Relaxed structures: GaAlPAs

In GaAlPAs, one Al atom in 8 was replaced by Zn or In. All runs used one cell of 32 atoms, in which the atoms and the lattice relaxed.

Zn substituting for Al in GaAlPAs (Pmm2), 1 in 8, relaxed in r2SCAN (VASP):
{"group": "Fmm2", "cell": {"a": 15.711, "b": 15.733, "c": 11.133}, "sites": [["Al", "4a", 0, 0, 0.4955], ["Al", "8b", 0.25, 0.25, 0.4956], ["Al", "8c", 0, 0.2495, 0.9943], ["Al", "8d", 0.2491, 0, 0.9969], ["As", "8d", 0.1236, 0, 0.1244], ["As", "8d", 0.1248, 0, 0.6257], ["As", "16e", 0.1249, 0.2495, 0.1247], ["Ga", "16e", 0.1238, 0.1255, 0.7551], ["Ga", "16e", 0.1254, 0.1238, 0.2538], ["P", "8c", 0, 0.1247, 0.3751], ["P", "8c", 0, 0.1252, 0.8755], ["P", "16e", 0.2495, 0.1249, 0.8757], ["Zn", "4a", 0, 0, 0.9923]]}

Zn substituting for Al in GaAlPAs (Pmm2), 1 in 8, relaxed in PBEsol (VASP):
{"group": "Fmm2", "cell": {"a": 15.687, "b": 15.717, "c": 11.126}, "sites": [["Al", "4a", 0, 0, 0.4953], ["Al", "8b", 0.25, 0.25, 0.4953], ["Al", "8c", 0, 0.2495, 0.994], ["Al", "8d", 0.249, 0, 0.9969], ["As", "8d", 0.1227, 0, 0.1239], ["As", "8d", 0.1249, 0, 0.6263], ["As", "16e", 0.1249, 0.2495, 0.1252], ["Ga", "16e", 0.1237, 0.1256, 0.7555], ["Ga", "16e", 0.1254, 0.1236, 0.2539], ["P", "8c", 0, 0.1246, 0.8758], ["P", "8c", 0, 0.1247, 0.3746], ["P", "16e", 0.2495, 0.1248, 0.8752], ["Zn", "4a", 0, 0, 0.9916]]}

Zn substituting for Al in GaAlPAs (Pmm2), 1 in 8, relaxed in LDA (CP2K):
{"group": "Fmm2", "cell": {"a": 15.573, "b": 15.599, "c": 11.042}, "sites": [["Al", "4a", 0, 0, 0.4956], ["Al", "8b", 0.25, 0.25, 0.4956], ["Al", "8c", 0, 0.2493, 0.9944], ["Al", "8d", 0.2489, 0, 0.9973], ["As", "8d", 0.1228, 0, 0.1236], ["As", "8d", 0.1249, 0, 0.6258], ["As", "16e", 0.1249, 0.2494, 0.1248], ["Ga", "16e", 0.1238, 0.1255, 0.7553], ["Ga", "16e", 0.1254, 0.1236, 0.2538], ["P", "8c", 0, 0.1246, 0.8759], ["P", "8c", 0, 0.1248, 0.375], ["P", "16e", 0.2495, 0.1248, 0.8755], ["Zn", "4a", 0, 0, 0.9916]]}

In substituting for Al in GaAlPAs (Pmm2), 1 in 8, relaxed in r2SCAN (VASP):
{"group": "Fmm2", "cell": {"a": 15.804, "b": 15.814, "c": 11.185}, "sites": [["Al", "4a", 0, 0, 0.4957], ["Al", "8b", 0.25, 0.25, 0.4957], ["Al", "8c", 0, 0.2481, 0.4952], ["Al", "8d", 0.2483, 0, 0.4957], ["As", "8d", 0.1241, 0, 0.625], ["As", "8d", 0.1321, 0, 0.1322], ["As", "16e", 0.1253, 0.2491, 0.1235], ["Ga", "16e", 0.1256, 0.1263, 0.7519], ["Ga", "16e", 0.126, 0.1259, 0.2564], ["In", "4a", 0, 0, 0.9963], ["P", "8c", 0, 0.124, 0.3753], ["P", "8c", 0, 0.132, 0.8683], ["P", "16e", 0.2491, 0.1254, 0.8764]]}

In substituting for Al in GaAlPAs (Pmm2), 1 in 8, relaxed in PBEsol (VASP):
{"group": "Fmm2", "cell": {"a": 15.784, "b": 15.804, "c": 11.181}, "sites": [["Al", "4a", 0, 0, 0.4956], ["Al", "8b", 0.25, 0.25, 0.4955], ["Al", "8c", 0, 0.2482, 0.4951], ["Al", "8d", 0.2483, 0, 0.4953], ["As", "8d", 0.1241, 0, 0.6255], ["As", "8d", 0.1319, 0, 0.1322], ["As", "16e", 0.1253, 0.2491, 0.124], ["Ga", "16e", 0.1257, 0.1263, 0.7522], ["Ga", "16e", 0.1259, 0.1259, 0.2565], ["In", "4a", 0, 0, 0.9962], ["P", "8c", 0, 0.124, 0.3749], ["P", "8c", 0, 0.1316, 0.8682], ["P", "16e", 0.2492, 0.1254, 0.876]]}

In substituting for Al in GaAlPAs (Pmm2), 1 in 8, relaxed in LDA (CP2K):
{"group": "Fmm2", "cell": {"a": 15.669, "b": 15.688, "c": 11.098}, "sites": [["Al", "4a", 0, 0, 0.4958], ["Al", "8b", 0.25, 0.25, 0.4957], ["Al", "8c", 0, 0.2482, 0.4953], ["Al", "8d", 0.2483, 0, 0.4955], ["As", "8d", 0.1242, 0, 0.625], ["As", "8d", 0.132, 0, 0.1321], ["As", "16e", 0.1253, 0.2491, 0.1236], ["Ga", "16e", 0.1257, 0.1262, 0.7521], ["Ga", "16e", 0.1259, 0.1259, 0.2564], ["In", "4a", 0, 0, 0.9963], ["P", "8c", 0, 0.1241, 0.3753], ["P", "8c", 0, 0.1318, 0.8683], ["P", "16e", 0.2492, 0.1254, 0.8763]]}
